Relaxed structures: CaMg2Bi2

A uniaxial stress strained CaMg2Bi2 along [0001]. Positive strain is tensile. The atoms and the rest of the lattice relaxed, so that the only stress is the imposed one.

CaMg2Bi2 (P-3m1), -1.5% uniaxial strain along [0001], relaxed in r2SCAN (VASP):
{"group": "P-3m1", "cell": {"a": 4.76, "c": 7.59}, "sites": [["Bi", "2d", "1/3", "2/3", 0.2413], ["Ca", "1a", 0, 0, 0], ["Mg", "2d", "1/3", "2/3", 0.6297]]}

CaMg2Bi2 (P-3m1), -1.5% uniaxial strain along [0001], relaxed in PBEsol (GPAW):
{"group": "P-3m1", "cell": {"a": 4.75, "c": 7.484}, "sites": [["Bi", "2d", "1/3", "2/3", 0.2361], ["Ca", "1a", 0, 0, 0], ["Mg", "2d", "1/3", "2/3", 0.6309]]}

CaMg2Bi2 (P-3m1), -1.5% uniaxial strain along [0001], relaxed in LDA (VASP):
{"group": "P-3m1", "cell": {"a": 4.696, "c": 7.386}, "sites": [["Bi", "2d", "1/3", "2/3", 0.235], ["Ca", "1a", 0, 0, 0], ["Mg", "2d", "1/3", "2/3", 0.6315]]}

CaMg2Bi2 (P-3m1), -1.5% uniaxial strain along [0001], relaxed in r2SCAN+D3(BJ) (VASP):
{"group": "P-3m1", "cell": {"a": 4.741, "c": 7.538}, "sites": [["Bi", "2d", "1/3", "2/3", 0.2395], ["Ca", "1a", 0, 0, 0], ["Mg", "2d", "1/3", "2/3", 0.6299]]}

CaMg2Bi2 (P-3m1), +1.5% uniaxial strain along [0001], relaxed in r2SCAN (VASP):
{"group": "P-3m1", "cell": {"a": 4.734, "c": 7.822}, "sites": [["Bi", "2d", "1/3", "2/3", 0.2442], ["Ca", "1a", 0, 0, 0], ["Mg", "2d", "1/3", "2/3", 0.6268]]}

CaMg2Bi2 (P-3m1), +1.5% uniaxial strain along [0001], relaxed in PBEsol (GPAW):
{"group": "P-3m1", "cell": {"a": 4.719, "c": 7.712}, "sites": [["Bi", "2d", "1/3", "2/3", 0.2392], ["Ca", "1a", 0, 0, 0], ["Mg", "2d", "1/3", "2/3", 0.6274]]}

CaMg2Bi2 (P-3m1), +1.5% uniaxial strain along [0001], relaxed in LDA (VASP):
{"group": "P-3m1", "cell": {"a": 4.666, "c": 7.611}, "sites": [["Bi", "2d", "1/3", "2/3", 0.238], ["Ca", "1a", 0, 0, 0], ["Mg", "2d", "1/3", "2/3", 0.6279]]}

CaMg2Bi2 (P-3m1), +1.5% uniaxial strain along [0001], relaxed in r2SCAN+D3(BJ) (VASP):
{"group": "P-3m1", "cell": {"a": 4.714, "c": 7.767}, "sites": [["Bi", "2d", "1/3", "2/3", 0.2423], ["Ca", "1a", 0, 0, 0], ["Mg", "2d", "1/3", "2/3", 0.6266]]}

CaMg2Bi2 (P-3m1), +3% uniaxial strain along [0001], relaxed in r2SCAN (VASP):
{"group": "P-3m1", "cell": {"a": 4.722, "c": 7.937}, "sites": [["Bi", "2d", "1/3", "2/3", 0.2456], ["Ca", "1a", 0, 0, 0], ["Mg", "2d", "1/3", "2/3", 0.6256]]}

CaMg2Bi2 (P-3m1), +3% uniaxial strain along [0001], relaxed in PBEsol (GPAW):
{"group": "P-3m1", "cell": {"a": 4.705, "c": 7.826}, "sites": [["Bi", "2d", "1/3", "2/3", 0.2407], ["Ca", "1a", 0, 0, 0], ["Mg", "2d", "1/3", "2/3", 0.626]]}

CaMg2Bi2 (P-3m1), +3% uniaxial strain along [0001], relaxed in LDA (VASP):
{"group": "P-3m1", "cell": {"a": 4.652, "c": 7.724}, "sites": [["Bi", "2d", "1/3", "2/3", 0.2395], ["Ca", "1a", 0, 0, 0], ["Mg", "2d", "1/3", "2/3", 0.6264]]}

CaMg2Bi2 (P-3m1), +3% uniaxial strain along [0001], relaxed in r2SCAN+D3(BJ) (VASP):
{"group": "P-3m1", "cell": {"a": 4.702, "c": 7.882}, "sites": [["Bi", "2d", "1/3", "2/3", 0.2437], ["Ca", "1a", 0, 0, 0], ["Mg", "2d", "1/3", "2/3", 0.6254]]}

CaMg2Bi2 (P-3m1), +3% uniaxial strain along [0001], other dimensions held, relaxed in r2SCAN (VASP):
{"group": "P-3m1", "cell": {"a": 4.747, "c": 7.937}, "sites": [["Bi", "2d", "1/3", "2/3", 0.2458], ["Ca", "1a", 0, 0, 0], ["Mg", "2d", "1/3", "2/3", 0.6261]]}

CaMg2Bi2 (P-3m1), +3% uniaxial strain along [0001], other dimensions held, relaxed in PBEsol (GPAW):
{"group": "P-3m1", "cell": {"a": 4.734, "c": 7.826}, "sites": [["Bi", "2d", "1/3", "2/3", 0.241], ["Ca", "1a", 0, 0, 0], ["Mg", "2d", "1/3", "2/3", 0.6266]]}

CaMg2Bi2 (P-3m1), +3% uniaxial strain along [0001], other dimensions held, relaxed in LDA (VASP):
{"group": "P-3m1", "cell": {"a": 4.68, "c": 7.724}, "sites": [["Bi", "2d", "1/3", "2/3", 0.2398], ["Ca", "1a", 0, 0, 0], ["Mg", "2d", "1/3", "2/3", 0.6271]]}

CaMg2Bi2 (P-3m1), +3% uniaxial strain along [0001], other dimensions held, relaxed in r2SCAN+D3(BJ) (VASP):
{"group": "P-3m1", "cell": {"a": 4.726, "c": 7.882}, "sites": [["Bi", "2d", "1/3", "2/3", 0.244], ["Ca", "1a", 0, 0, 0], ["Mg", "2d", "1/3", "2/3", 0.6259]]}
